Relaxed structures: TiB

In TiB, one B atom in 16 was replaced by F, Se or Br. All runs used one cell of 32 atoms, in which the atoms and the lattice relaxed.

F substituting for B in TiB (Pnma), 1 in 16, relaxed in r2SCAN:
32
Lattice="-6.0996 0 -4.6447 6.0389 0 -4.5639 -0.0304 -6.1268 -4.6043" pbc="T T T"
F 0.391 -5.361 -10.258
Ti -1.131 -3.842 -9.837
B -2.889 -5.361 -9.713
B 3.165 -5.361 -9.656
B -3.272 -3.832 -8.811
B 2.792 -3.826 -8.759
Ti -5.088 -5.361 -8.712
Ti 1.025 -2.289 -8.646
Ti 1.115 -5.361 -8.458
Ti -2.04 -5.361 -7.485
Ti 4.073 -5.361 -7.493
B 5.757 -3.705 -7.5
Ti -2.03 -2.33 -7.513
Ti 4.04 -2.265 -7.472
B -0.312 -0.89 -7.541
B -0.227 -3.849 -7.359
B 0.118 -2.294 -6.5
B 0.126 -5.361 -6.414
Ti -4.199 -3.832 -6.378
Ti -4.157 -0.778 -6.362
Ti 1.912 -3.817 -6.321
Ti 1.87 -0.763 -6.337
Ti -1.124 -3.823 -5.204
Ti -1.1 -0.753 -5.233
Ti 4.946 -0.772 -5.164
B -2.887 -2.294 -5.112
B 3.182 -2.301 -5.072
B -3.241 -0.763 -4.206
B 2.822 -0.769 -4.154
Ti 1.055 -2.306 -4.041
B -0.197 -0.746 -2.755
B 0.148 -2.301 -1.895

F substituting for B in TiB (Pnma), 1 in 16, relaxed in PBEsol:
32
Lattice="-6.0563 0 -4.6095 5.9973 0 -4.531 -0.0295 -6.0948 -4.5702" pbc="T T T"
F 0.39 -5.333 -10.203
Ti -1.118 -3.825 -9.76
B -2.874 -5.333 -9.641
B 3.145 -5.333 -9.587
B -3.249 -3.812 -8.739
B 2.776 -3.804 -8.69
Ti -5.049 -5.333 -8.648
Ti 1.016 -2.282 -8.587
Ti 1.105 -5.333 -8.403
Ti -2.017 -2.317 -7.453
B -0.307 -0.882 -7.484
Ti -2.021 -5.333 -7.431
Ti 4.043 -5.333 -7.435
B 5.72 -3.689 -7.445
Ti 4.01 -2.254 -7.414
B -0.226 -3.827 -7.308
B 0.127 -5.333 -6.364
B 0.119 -2.283 -6.447
Ti -4.172 -3.814 -6.329
Ti 1.901 -3.797 -6.278
Ti -4.126 -0.774 -6.317
Ti 1.854 -0.757 -6.29
Ti -1.113 -3.803 -5.162
Ti -1.088 -0.746 -5.19
B -2.865 -2.282 -5.076
Ti 4.914 -0.768 -5.122
B 3.162 -2.289 -5.037
B -3.22 -0.759 -4.169
B 2.805 -0.767 -4.12
Ti 1.046 -2.289 -4.017
B -0.197 -0.744 -2.738
B 0.149 -2.288 -1.877

F substituting for B in TiB (Pnma), 1 in 16, relaxed in HSE06:
32
Lattice="-6.0741 0 -4.621 6.0135 0 -4.5404 -0.0303 -6.1008 -4.5807" pbc="T T T"
F 0.397 -5.338 -10.207
Ti -1.129 -3.833 -9.79
B -2.875 -5.338 -9.67
B 3.151 -5.338 -9.615
B -3.26 -3.815 -8.759
Ti -5.069 -5.338 -8.667
B 2.777 -3.809 -8.706
Ti 1.023 -2.273 -8.597
Ti 1.109 -5.338 -8.414
Ti 4.052 -5.338 -7.455
B 5.73 -3.692 -7.464
Ti -2.016 -2.32 -7.477
B -0.314 -0.883 -7.505
Ti -2.031 -5.338 -7.447
Ti 4.028 -2.256 -7.437
B -0.227 -3.833 -7.328
B 0.121 -2.283 -6.458
B 0.127 -5.338 -6.378
Ti -4.177 -3.813 -6.345
Ti 1.901 -3.801 -6.286
Ti -4.143 -0.774 -6.326
Ti 1.867 -0.763 -6.305
Ti -1.123 -3.813 -5.18
Ti -1.098 -0.742 -5.209
B -2.874 -2.284 -5.091
B 3.17 -2.292 -5.051
Ti 4.92 -0.762 -5.14
B -3.23 -0.761 -4.178
B 2.807 -0.766 -4.125
Ti 1.053 -2.303 -4.016
B -0.197 -0.742 -2.748
B 0.151 -2.293 -1.877

Se substituting for B in TiB (Pnma), 1 in 16, relaxed in r2SCAN:
32
Lattice="-6.1515 0 -4.5791 6.1674 0 -4.6002 0.0079 -6.1575 -4.5896" pbc="T T T"
Se 0.273 -5.388 -10.852
Ti -1.139 -3.77 -9.699
B -2.882 -5.388 -9.622
B 3.286 -5.388 -9.643
Ti -5.041 -5.388 -8.652
B 2.915 -3.855 -8.732
B -3.259 -3.848 -8.711
Ti 1.125 -2.331 -8.626
Ti 1.162 -5.388 -8.523
Ti 4.151 -5.388 -7.475
B 5.931 -3.686 -7.507
B -0.228 -0.932 -7.496
Ti -1.965 -5.388 -7.444
Ti -1.992 -2.324 -7.433
Ti 4.167 -2.294 -7.443
B -0.165 -3.859 -7.327
B 0.192 -5.388 -6.41
B 0.188 -2.328 -6.442
Ti 1.999 -3.853 -6.319
Ti -4.082 -3.764 -6.335
Ti 2.078 -0.854 -6.345
Ti -4.16 -0.765 -6.308
Ti -1.09 -3.852 -5.15
Ti 5.07 -0.766 -5.161
Ti -1.146 -0.848 -5.109
B -2.89 -2.312 -5.029
B 3.27 -2.306 -5.04
B -3.267 -0.77 -4.122
B 2.907 -0.763 -4.142
Ti 1.117 -2.288 -4.036
B -0.173 -0.759 -2.738
B 0.18 -2.29 -1.852

Se substituting for B in TiB (Pnma), 1 in 16, relaxed in PBEsol:
32
Lattice="-6.1059 0 -4.5482 6.1203 0 -4.5674 0.0072 -6.1269 -4.5578" pbc="T T T"
Se 0.269 -5.361 -10.777
B -2.861 -5.361 -9.56
B 3.259 -5.361 -9.579
Ti -1.127 -3.751 -9.63
B 2.893 -3.835 -8.668
Ti -5.006 -5.361 -8.592
B -3.237 -3.829 -8.65
Ti 1.112 -2.321 -8.57
Ti 1.15 -5.361 -8.466
B 5.887 -3.674 -7.452
Ti -1.952 -5.361 -7.392
Ti 4.121 -5.361 -7.42
Ti -1.979 -2.313 -7.381
Ti 4.135 -2.282 -7.391
B -0.227 -0.922 -7.443
B -0.166 -3.839 -7.279
B 0.19 -5.361 -6.362
B 0.187 -2.315 -6.393
Ti 1.983 -3.834 -6.276
Ti -4.053 -3.746 -6.293
Ti -4.13 -0.762 -6.266
Ti 2.06 -0.849 -6.303
Ti -1.082 -3.832 -5.114
Ti -1.134 -0.844 -5.073
Ti 5.032 -0.763 -5.124
B -2.869 -2.301 -4.997
B 3.244 -2.295 -5.006
B -3.244 -0.766 -4.092
B 2.886 -0.76 -4.11
Ti 1.105 -2.274 -4.012
B -0.174 -0.756 -2.722
B 0.18 -2.28 -1.835

Se substituting for B in TiB (Pnma), 1 in 16, relaxed in HSE06:
32
Lattice="-6.1202 0 -4.5553 6.136 0 -4.5762 0.0079 -6.1305 -4.5658" pbc="T T T"
Se 0.272 -5.364 -10.795
Ti -1.132 -3.756 -9.65
B -2.867 -5.364 -9.579
B 3.27 -5.364 -9.599
B -3.243 -3.831 -8.66
B 2.898 -3.838 -8.679
Ti -5.015 -5.364 -8.605
Ti 1.121 -2.318 -8.578
Ti 1.155 -5.364 -8.48
B 5.9 -3.677 -7.471
B -0.228 -0.921 -7.461
Ti -1.954 -5.364 -7.406
Ti 4.13 -5.364 -7.436
Ti -1.981 -2.313 -7.396
Ti 4.147 -2.285 -7.406
B -0.166 -3.84 -7.296
B 0.194 -5.364 -6.372
B 0.188 -2.314 -6.4
Ti 1.988 -3.835 -6.285
Ti -4.063 -3.749 -6.301
Ti -4.14 -0.763 -6.275
Ti 2.065 -0.849 -6.311
Ti -1.085 -3.834 -5.125
Ti -1.14 -0.841 -5.084
Ti 5.043 -0.764 -5.135
B -2.872 -2.301 -5.011
B 3.256 -2.297 -5.021
B -3.251 -0.766 -4.094
B 2.89 -0.76 -4.113
Ti 1.113 -2.28 -4.013
B -0.174 -0.758 -2.73
B 0.18 -2.284 -1.834

Br substituting for B in TiB (Pnma), 1 in 16, relaxed in r2SCAN:
32
Lattice="-6.1504 0 -4.5875 6.1634 0 -4.6049 0.0065 -6.1731 -4.5962" pbc="T T T"
Br 0.287 -5.401 -10.815
B 3.283 -5.401 -9.651
Ti -1.144 -3.771 -9.709
B -2.881 -5.401 -9.63
Ti -5.054 -5.401 -8.65
B -3.261 -3.858 -8.725
B 2.915 -3.866 -8.742
Ti 1.132 -2.347 -8.639
Ti 1.172 -5.401 -8.508
B -0.261 -1.007 -7.586
Ti -1.967 -5.401 -7.451
Ti 4.163 -5.401 -7.482
Ti -2.005 -2.34 -7.439
Ti 4.151 -2.29 -7.448
B -0.16 -3.873 -7.328
B 0.184 -2.334 -6.457
B 0.193 -5.401 -6.409
Ti 2.078 -0.863 -6.352
Ti 2.001 -3.866 -6.322
Ti -4.079 -3.767 -6.343
Ti -4.156 -0.764 -6.313
Ti -1.091 -3.865 -5.162
Ti 5.066 -0.764 -5.17
Ti -1.15 -0.859 -5.113
B -2.89 -2.319 -5.037
B 3.267 -2.311 -5.046
B -3.268 -0.771 -4.129
B 2.908 -0.764 -4.146
Ti 1.126 -2.283 -4.043
B -0.268 -3.623 -2.99
B -0.167 -0.757 -2.732
B 0.178 -2.296 -1.861

Br substituting for B in TiB (Pnma), 1 in 16, relaxed in PBEsol:
32
Lattice="-6.1039 0 -4.5553 6.1161 0 -4.5716 0.0061 -6.1376 -4.5634" pbc="T T T"
Br 0.281 -5.37 -10.745
B -2.861 -5.37 -9.566
B 3.257 -5.37 -9.585
Ti -1.13 -3.75 -9.64
B -3.237 -3.836 -8.662
B 2.893 -3.843 -8.675
Ti -5.017 -5.37 -8.588
Ti 1.118 -2.334 -8.582
Ti 1.159 -5.37 -8.453
B -0.256 -0.986 -7.521
Ti -1.953 -5.37 -7.399
Ti 4.131 -5.37 -7.425
Ti -1.99 -2.327 -7.386
Ti 4.12 -2.276 -7.394
B -0.162 -3.849 -7.28
B 0.191 -5.37 -6.363
B 0.185 -2.319 -6.406
Ti 1.984 -3.843 -6.278
Ti -4.051 -3.749 -6.299
Ti 2.059 -0.854 -6.307
Ti -4.126 -0.76 -6.27
Ti -1.083 -3.843 -5.124
Ti -1.137 -0.853 -5.077
Ti 5.027 -0.76 -5.132
B -2.869 -2.305 -5.004
B 3.241 -2.298 -5.012
B -3.243 -0.767 -4.098
B 2.887 -0.76 -4.112
Ti 1.112 -2.269 -4.018
B -0.262 -3.617 -2.958
B -0.168 -0.754 -2.716
B 0.179 -2.284 -1.842

Br substituting for B in TiB (Pnma), 1 in 16, relaxed in HSE06:
32
Lattice="-6.1179 0 -4.5641 6.1299 0 -4.5802 0.006 -6.1446 -4.5721" pbc="T T T"
Br 0.283 -5.377 -10.764
Ti -1.137 -3.758 -9.66
B -2.865 -5.377 -9.587
B 3.266 -5.377 -9.606
B -3.245 -3.841 -8.674
B 2.895 -3.847 -8.688
Ti -5.028 -5.377 -8.603
Ti 1.126 -2.333 -8.59
Ti 1.162 -5.377 -8.467
B -0.261 -0.993 -7.548
Ti -1.957 -5.377 -7.411
Ti 4.139 -5.377 -7.442
Ti -1.993 -2.329 -7.402
Ti 4.131 -2.28 -7.41
B -0.162 -3.852 -7.297
B 0.193 -5.377 -6.373
B 0.185 -2.32 -6.413
Ti -4.061 -3.75 -6.308
Ti 1.989 -3.847 -6.288
Ti 2.063 -0.858 -6.316
Ti -4.135 -0.761 -6.28
Ti -1.086 -3.847 -5.136
Ti -1.143 -0.85 -5.088
Ti 5.037 -0.761 -5.144
B -2.872 -2.307 -5.019
B 3.252 -2.302 -5.027
B -3.251 -0.768 -4.101
B 2.889 -0.761 -4.116
Ti 1.12 -2.275 -4.018
B -0.267 -3.615 -2.976
B -0.168 -0.756 -2.724
B 0.179 -2.289 -1.841
